Relaxed structures: WMoRuIr

In WMoRuIr, one Ru atom in 8 was replaced by Fe, Pd or In. All runs used one cell of 32 atoms, in which the atoms and the lattice relaxed.

WMoRuIr (Pmmm), relaxed in HSE06:
{"group": "Pmmm", "cell": {"a": 3.815, "b": 3.9, "c": 3.907}, "sites": [["Ir", "1f", 0.5, 0.5, 0], ["Mo", "1g", 0, 0.5, 0.5], ["Ru", "1d", 0.5, 0, 0.5], ["W", "1a", 0, 0, 0]]}

Fe substituting for Ru in WMoRuIr (Pmmm), 1 in 8, spin-polarized, relaxed in r2SCAN:
{"group": "Fmmm", "cell": {"a": 7.808, "b": 15.452, "c": 15.575}, "sites": [["Fe", "4b", 0, 0, 0.5], ["Ir", "16j", 0.25, 0.25, 0.1251], ["Ir", "16n", 0.2459, 0, 0.3767], ["Mo", "16m", 0, 0.1246, 0.1245], ["Mo", "16m", 0, 0.1254, 0.3745], ["Ru", "4a", 0, 0, 0], ["Ru", "8c", 0, 0.25, 0.25], ["Ru", "8h", 0, 0.2496, 0.5], ["Ru", "8i", 0, 0, 0.2492], ["W", "16k", 0.25, 0.1247, 0.25], ["W", "16o", 0.248, 0.1257, 0]]}

Fe substituting for Ru in WMoRuIr (Pmmm), 1 in 8, spin-polarized, relaxed in PBEsol:
{"group": "Fmmm", "cell": {"a": 7.759, "b": 15.386, "c": 15.492}, "sites": [["Fe", "4b", 0, 0, 0.5], ["Ir", "16j", 0.25, 0.25, 0.125], ["Ir", "16n", 0.2461, 0, 0.3767], ["Mo", "16m", 0, 0.1245, 0.3756], ["Mo", "16m", 0, 0.1247, 0.1246], ["Ru", "4a", 0, 0, 0], ["Ru", "8c", 0, 0.25, 0.25], ["Ru", "8h", 0, 0.2492, 0], ["Ru", "8i", 0, 0, 0.249], ["W", "16k", 0.25, 0.1249, 0.25], ["W", "16o", 0.248, 0.1245, 0.5]]}

Pd substituting for Ru in WMoRuIr (Pmmm), 1 in 8, relaxed in r2SCAN:
{"group": "Fmmm", "cell": {"a": 7.827, "b": 15.444, "c": 15.619}, "sites": [["Ir", "16j", 0.25, 0.25, 0.1252], ["Ir", "16n", 0.2484, 0, 0.3756], ["Mo", "16m", 0, 0.125, 0.1243], ["Mo", "16m", 0, 0.126, 0.373], ["Pd", "4b", 0, 0, 0.5], ["Ru", "4a", 0, 0, 0], ["Ru", "8c", 0, 0.25, 0.25], ["Ru", "8h", 0, 0.2481, 0.5], ["Ru", "8i", 0, 0, 0.249], ["W", "16k", 0.25, 0.1246, 0.25], ["W", "16o", 0.2448, 0.1267, 0]]}

Pd substituting for Ru in WMoRuIr (Pmmm), 1 in 8, relaxed in PBEsol:
{"group": "Fmmm", "cell": {"a": 7.78, "b": 15.408, "c": 15.535}, "sites": [["Ir", "16j", 0.25, 0.25, 0.1251], ["Ir", "16n", 0.2487, 0, 0.1245], ["Mo", "16m", 0, 0.1249, 0.3756], ["Mo", "16m", 0, 0.126, 0.1268], ["Pd", "4a", 0, 0, 0], ["Ru", "4b", 0, 0, 0.5], ["Ru", "8c", 0, 0.25, 0.25], ["Ru", "8h", 0, 0.2487, 0], ["Ru", "8i", 0, 0, 0.2508], ["W", "16k", 0.25, 0.1247, 0.25], ["W", "16o", 0.2455, 0.1265, 0.5]]}

In substituting for Ru in WMoRuIr (Pmmm), 1 in 8, relaxed in r2SCAN:
{"group": "Fmmm", "cell": {"a": 7.858, "b": 15.518, "c": 15.66}, "sites": [["In", "4a", 0, 0, 0], ["Ir", "16j", 0.25, 0.25, 0.1254], ["Ir", "16n", 0.2479, 0, 0.3742], ["Mo", "16m", 0, 0.1248, 0.3752], ["Mo", "16m", 0, 0.1288, 0.1306], ["Ru", "4b", 0, 0, 0.5], ["Ru", "8c", 0, 0.25, 0.25], ["Ru", "8h", 0, 0.2453, 0], ["Ru", "8i", 0, 0, 0.2497], ["W", "16k", 0.25, 0.1246, 0.25], ["W", "16o", 0.2346, 0.1298, 0.5]]}

In substituting for Ru in WMoRuIr (Pmmm), 1 in 8, relaxed in PBEsol:
{"group": "Fmmm", "cell": {"a": 7.81, "b": 15.499, "c": 15.552}, "sites": [["In", "4b", 0, 0, 0.5], ["Ir", "16j", 0.25, 0.25, 0.1254], ["Ir", "16n", 0.2473, 0, 0.1261], ["Mo", "16m", 0, 0.1247, 0.125], ["Mo", "16m", 0, 0.1288, 0.37], ["Ru", "4a", 0, 0, 0], ["Ru", "8c", 0, 0.25, 0.25], ["Ru", "8h", 0, 0.2469, 0.5], ["Ru", "8i", 0, 0, 0.2506], ["W", "16k", 0.25, 0.1248, 0.25], ["W", "16o", 0.2362, 0.1294, 0]]}

In substituting for Ru in WMoRuIr (Pmmm), 1 in 8, relaxed in HSE06:
{"group": "Fmmm", "cell": {"a": 7.83, "b": 15.384, "c": 15.652}, "sites": [["In", "4a", 0, 0, 0], ["Ir", "16j", 0.25, 0.25, 0.1255], ["Ir", "16n", 0.2487, 0, 0.3747], ["Mo", "16m", 0, 0.1248, 0.3757], ["Mo", "16m", 0, 0.129, 0.1324], ["Ru", "4b", 0, 0, 0.5], ["Ru", "8c", 0, 0.25, 0.25], ["Ru", "8h", 0, 0.2419, 0], ["Ru", "8i", 0, 0, 0.2499], ["W", "16k", 0.25, 0.1242, 0.25], ["W", "16o", 0.2305, 0.1305, 0.5]]}
